Relaxed structures: Hf4Zr2CN5

In Hf4Zr2CN5, one N atom in 15 (site 2 of 3) was replaced by O, P or As. All runs used one cell of 36 atoms, in which the atoms and the lattice relaxed.

Hf4Zr2CN5 (C2/m), relaxed in HSE06:
{"group": "C2/m", "cell": {"a": 5.575, "b": 9.696, "c": 5.575, "beta": 109.5}, "sites": [["C", "2a", 0, 0, 0], ["Hf", "8j", 0.2463, 0.1642, 0.2483], ["N", "2d", 0, 0.5, 0.5], ["N", "4g", 0, 0.3286, 0], ["N", "4h", 0, 0.1705, 0.5], ["Zr", "4i", 0.2475, 0, 0.7565]]}

O substituting for N (site 2 of 3) in Hf4Zr2CN5 (C2/m), 1 in 15, relaxed in r2SCAN:
{"group": "C2/m", "cell": {"a": 10.718, "b": 9.709, "c": 9.134, "beta": 115.3}, "sites": [["C", "2b", 0, 0.5, 0], ["C", "4i", 0.1683, 0, 0.3339], ["Hf", "8j", 0.0012, 0.163, 0.2521], ["Hf", "8j", 0.1654, 0.3353, 0.0808], ["Hf", "8j", 0.1753, 0.3301, 0.5895], ["N", "4g", 0, 0.1732, 0], ["N", "4h", 0, 0.1756, 0.5], ["N", "4i", 0.1683, 0, 0.8343], ["N", "8j", 0.1658, 0.3303, 0.8321], ["N", "8j", 0.1659, 0.3284, 0.3332], ["O", "2d", 0, 0.5, 0.5], ["Zr", "4i", 0.0034, 0.5, 0.2428], ["Zr", "4i", 0.1641, 0, 0.0867], ["Zr", "4i", 0.1662, 0, 0.5784]]}

O substituting for N (site 2 of 3) in Hf4Zr2CN5 (C2/m), 1 in 15, relaxed in PBEsol:
{"group": "C2/m", "cell": {"a": 10.65, "b": 9.645, "c": 9.075, "beta": 115.28}, "sites": [["C", "2b", 0, 0.5, 0], ["C", "4i", 0.1679, 0, 0.3337], ["Hf", "8j", 0.0006, 0.164, 0.2515], ["Hf", "8j", 0.1661, 0.3348, 0.0815], ["Hf", "8j", 0.1743, 0.3299, 0.5885], ["N", "4g", 0, 0.1718, 0], ["N", "4h", 0, 0.1737, 0.5], ["N", "4i", 0.1678, 0, 0.8341], ["N", "8j", 0.1659, 0.3311, 0.8322], ["N", "8j", 0.166, 0.3291, 0.3333], ["O", "2d", 0, 0.5, 0.5], ["Zr", "4i", 0.003, 0.5, 0.2437], ["Zr", "4i", 0.165, 0, 0.086], ["Zr", "4i", 0.1666, 0, 0.5798]]}

O substituting for N (site 2 of 3) in Hf4Zr2CN5 (C2/m), 1 in 15, relaxed in HSE06:
{"group": "C2/m", "cell": {"a": 10.696, "b": 9.685, "c": 9.116, "beta": 115.31}, "sites": [["C", "2b", 0, 0.5, 0], ["C", "4i", 0.1681, 0, 0.3338], ["Hf", "8j", 0.0014, 0.1632, 0.252], ["Hf", "8j", 0.1654, 0.3353, 0.0808], ["Hf", "8j", 0.1752, 0.3302, 0.5894], ["N", "4g", 0, 0.1726, 0], ["N", "4h", 0, 0.1748, 0.5], ["N", "4i", 0.1683, 0, 0.8343], ["N", "8j", 0.1658, 0.331, 0.832], ["N", "8j", 0.1658, 0.329, 0.3331], ["O", "2d", 0, 0.5, 0.5], ["Zr", "4i", 0.0035, 0.5, 0.2422], ["Zr", "4i", 0.1641, 0, 0.0874], ["Zr", "4i", 0.1665, 0, 0.5779]]}

P substituting for N (site 2 of 3) in Hf4Zr2CN5 (C2/m), 1 in 15, relaxed in r2SCAN:
{"group": "C2/m", "cell": {"a": 10.803, "b": 9.797, "c": 9.226, "beta": 115.22}, "sites": [["C", "2c", 0, 0, 0.5], ["C", "4i", 0.1639, 0.5, 0.8317], ["Hf", "8j", 0.0005, 0.3364, 0.7513], ["Hf", "8j", 0.1643, 0.1641, 0.5795], ["Hf", "8j", 0.1783, 0.1738, 0.0928], ["N", "4g", 0, 0.3326, 0], ["N", "4h", 0, 0.3275, 0.5], ["N", "4i", 0.1674, 0.5, 0.3335], ["N", "8j", 0.1636, 0.1699, 0.8292], ["N", "8j", 0.1695, 0.173, 0.3368], ["P", "2a", 0, 0, 0], ["Zr", "4i", 0.0008, 0, 0.7366], ["Zr", "4i", 0.1637, 0.5, 0.5862], ["Zr", "4i", 0.1675, 0.5, 0.0786]]}

P substituting for N (site 2 of 3) in Hf4Zr2CN5 (C2/m), 1 in 15, relaxed in PBEsol:
{"group": "C2/m", "cell": {"a": 10.731, "b": 9.73, "c": 9.164, "beta": 115.17}, "sites": [["C", "2c", 0, 0, 0.5], ["C", "4i", 0.164, 0.5, 0.8317], ["Hf", "8j", 0.0002, 0.3357, 0.2489], ["Hf", "8j", 0.1649, 0.1646, 0.5802], ["Hf", "8j", 0.1779, 0.1746, 0.0921], ["N", "4g", 0, 0.3328, 0], ["N", "4h", 0, 0.3287, 0.5], ["N", "4i", 0.1674, 0.5, 0.3337], ["N", "8j", 0.1631, 0.1689, 0.8296], ["N", "8j", 0.1694, 0.1718, 0.3364], ["P", "2a", 0, 0, 0], ["Zr", "4i", 0.0003, 0, 0.7366], ["Zr", "4i", 0.1643, 0.5, 0.5853], ["Zr", "4i", 0.1677, 0.5, 0.0802]]}

P substituting for N (site 2 of 3) in Hf4Zr2CN5 (C2/m), 1 in 15, relaxed in HSE06:
{"group": "C2/m", "cell": {"a": 10.784, "b": 9.774, "c": 9.207, "beta": 115.25}, "sites": [["C", "2c", 0, 0, 0.5], ["C", "4i", 0.1639, 0.5, 0.8318], ["Hf", "8j", 0.0004, 0.3363, 0.7512], ["Hf", "8j", 0.1642, 0.1639, 0.5794], ["Hf", "8j", 0.1785, 0.1738, 0.0929], ["N", "4g", 0, 0.3333, 0], ["N", "4h", 0, 0.3284, 0.5], ["N", "4i", 0.1673, 0.5, 0.3334], ["N", "8j", 0.1637, 0.1692, 0.8295], ["N", "8j", 0.1695, 0.1722, 0.3368], ["P", "2a", 0, 0, 0], ["Zr", "4i", 0.0011, 0, 0.7362], ["Zr", "4i", 0.1638, 0.5, 0.587], ["Zr", "4i", 0.1676, 0.5, 0.0779]]}

As substituting for N (site 2 of 3) in Hf4Zr2CN5 (C2/m), 1 in 15, relaxed in r2SCAN:
{"group": "C2/m", "cell": {"a": 10.838, "b": 9.808, "c": 9.268, "beta": 115.28}, "sites": [["As", "2a", 0, 0, 0], ["C", "2c", 0, 0, 0.5], ["C", "4i", 0.1639, 0.5, 0.8315], ["Hf", "8j", 0.0002, 0.3366, 0.2485], ["Hf", "8j", 0.1641, 0.1639, 0.5785], ["Hf", "8j", 0.1821, 0.1773, 0.0965], ["N", "4g", 0, 0.3323, 0], ["N", "4h", 0, 0.3273, 0.5], ["N", "4i", 0.1677, 0.5, 0.3337], ["N", "8j", 0.1619, 0.1687, 0.8285], ["N", "8j", 0.1699, 0.1729, 0.3365], ["Zr", "4i", 0.0014, 0, 0.7323], ["Zr", "4i", 0.1631, 0.5, 0.5866], ["Zr", "4i", 0.1674, 0.5, 0.0776]]}

As substituting for N (site 2 of 3) in Hf4Zr2CN5 (C2/m), 1 in 15, relaxed in PBEsol:
{"group": "C2/m", "cell": {"a": 10.763, "b": 9.742, "c": 9.202, "beta": 115.21}, "sites": [["As", "2a", 0, 0, 0], ["C", "2c", 0, 0, 0.5], ["C", "4i", 0.1639, 0.5, 0.8315], ["Hf", "8j", 0.0009, 0.3358, 0.2488], ["Hf", "8j", 0.1648, 0.1645, 0.5794], ["Hf", "8j", 0.1815, 0.178, 0.0953], ["N", "4g", 0, 0.3326, 0], ["N", "4h", 0, 0.3286, 0.5], ["N", "4i", 0.1676, 0.5, 0.3339], ["N", "8j", 0.1614, 0.1678, 0.8289], ["N", "8j", 0.1698, 0.1718, 0.3363], ["Zr", "4i", 0.0004, 0, 0.7325], ["Zr", "4i", 0.1639, 0.5, 0.5857], ["Zr", "4i", 0.1678, 0.5, 0.0795]]}

As substituting for N (site 2 of 3) in Hf4Zr2CN5 (C2/m), 1 in 15, relaxed in HSE06:
{"group": "C2/m", "cell": {"a": 10.818, "b": 9.786, "c": 9.247, "beta": 115.31}, "sites": [["As", "2d", 0, 0.5, 0.5], ["C", "2b", 0, 0.5, 0], ["C", "4i", 0.1638, 0, 0.3317], ["Hf", "8j", 0.0002, 0.1635, 0.7487], ["Hf", "8j", 0.164, 0.3363, 0.0784], ["Hf", "8j", 0.1822, 0.3229, 0.5966], ["N", "4g", 0, 0.172, 0], ["N", "4h", 0, 0.167, 0.5], ["N", "4i", 0.1677, 0, 0.8336], ["N", "8j", 0.1622, 0.3319, 0.3288], ["N", "8j", 0.1699, 0.3279, 0.8365], ["Zr", "4i", 0.0016, 0.5, 0.2321], ["Zr", "4i", 0.1631, 0, 0.0874], ["Zr", "4i", 0.1674, 0, 0.5769]]}
